Trigonal Cs2Fe3SnF12 from first principles

The starting structure is that of Cs2Cu3SnF12 (R-3m), with Cu replaced by Fe.

Method
VASP relaxed the atoms and the lattice in PBE+U, with PBE PAW potentials (F, Fe_pv, Sn_d, Cs_sv), a 520 eV cutoff, Gaussian smearing of 0.05 eV, U = 5.3 eV on Fe d and 4×4×4 k-points along the computed cell's own vectors. r2SCAN was run once at that geometry, with no U, from the same starting spins. The spins are collinear and spin–orbit coupling is left out, so no moment has an orbital part. An atom's moment is the part within a sphere round it, so the atoms' moments needn't add up to the cell's. In a test, such moments on V to Ni lay typically 0.2 to 0.4 μB from measured ordered moments. In a test, a search of spin orders like the one below ended with antiparallel spins for three in four known antiferromagnets, and with parallel ones for seven in eight ferromagnets.

Computing times, on virtual CPUs of a shared Intel Xeon server
Method | k-points | Work | Runs | Total CPU time
PBE+U (VASP) | 4×4×4 | 1 cell of 18 atoms, relaxed | 3 | 7.4 h
r2SCAN (VASP) | 4×4×4 | 1 cell of 18 atoms, fixed geometry | 1 | 2.1 h
A total includes any relaxation, mostly from another method's geometry, and further runs for band edges, spin states, other properties or references, whose cells and meshes can differ.

The PBE+U formation energy is against the pure elements, each relaxed by the same method but with no U on Fe. It includes the fitted corrections of Wang et al. (2021) that the Materials Project uses: −0.462 eV for each F and −2.256 eV for each Fe. In a test on known compounds, such values lay typically 0.05 eV per atom from measured enthalpies, and over 0.18 in one case of ten. It doesn't show whether the crystal is stable against other compounds.

Structure
The crystal is trigonal, R-3m (No. 166, hexagonal axes), with a = 7.563 Å, c = 19.717 Å. These and the sites are of the conventional cell, and the computed one has 18 atoms.

Element | Site | Position | Spin moment in PBE+U (μB) | Spin moment in r2SCAN (μB)
F | 18h | 0.3984, 0.1992, 0.0214 | 0.04 | 0.07
F | 18h | 0.0783, 0.5391, 0.1103 | 0.01 | 0.02
Fe | 9e | 0, 1/2, 0 | 3.79 | 3.72
Sn | 3b | 0, 0, 1/2 | 0.01 | 0.00
Cs | 6c | 0, 0, 0.1055 | 0.00 | 0.00

Results
Property | Method and value
Net spin moment of the 18-atom cell | PBE+U gives 12.00 μB, r2SCAN gives 12.00 μB
Formation energy | PBE+U gives −2.807 eV/atom
Volume | PBE+U gives 18.08 Å³ per atom

In PBE+U the state given has parallel spins, and a gap at the computed k-points. Its spins started with sizes of 5 μB on Fe. The crystal was first relaxed from a start with parallel spins, and one other pattern of signs was then tried at that geometry. The first state is the one given. The other had antiparallel spins that don't cancel, with a net moment of 4.00 μB for this cell, and lay 14 meV per atom of Fe above it. An order that wasn't tried may lie lower. The relaxation kept the symmetry of the atoms and their starting spins. Any distortions of under 0.02 Å were then averaged out.